Relaxed structures: SnSi4C5

Hydrostatic pressure was applied to SnSi4C5. The atoms and the lattice relaxed at each pressure.

SnSi4C5 (I-4m2), at 5 GPa, relaxed in PBEsol:
{"group": "I-4m2", "cell": {"a": 3.144, "c": 22.364}, "sites": [["C", "2a", 0, 0, 0], ["C", "4e", 0, 0, 0.1876], ["C", "4e", 0, 0, 0.4054], ["Si", "4f", 0, 0.5, 0.1419], ["Si", "4f", 0, 0.5, 0.5473], ["Sn", "2d", 0, 0.5, 0.75]]}

SnSi4C5 (I-4m2), at 10 GPa, relaxed in PBEsol:
{"group": "I-4m2", "cell": {"a": 3.122, "c": 22.199}, "sites": [["C", "2a", 0, 0, 0], ["C", "4e", 0, 0, 0.1875], ["C", "4e", 0, 0, 0.4055], ["Si", "4f", 0, 0.5, 0.1419], ["Si", "4f", 0, 0.5, 0.5472], ["Sn", "2d", 0, 0.5, 0.75]]}

SnSi4C5 (I-4m2), at 15 GPa, relaxed in PBEsol:
{"group": "I-4m2", "cell": {"a": 3.102, "c": 22.047}, "sites": [["C", "2a", 0, 0, 0], ["C", "4e", 0, 0, 0.1874], ["C", "4e", 0, 0, 0.4055], ["Si", "4f", 0, 0.5, 0.1418], ["Si", "4f", 0, 0.5, 0.5472], ["Sn", "2d", 0, 0.5, 0.75]]}
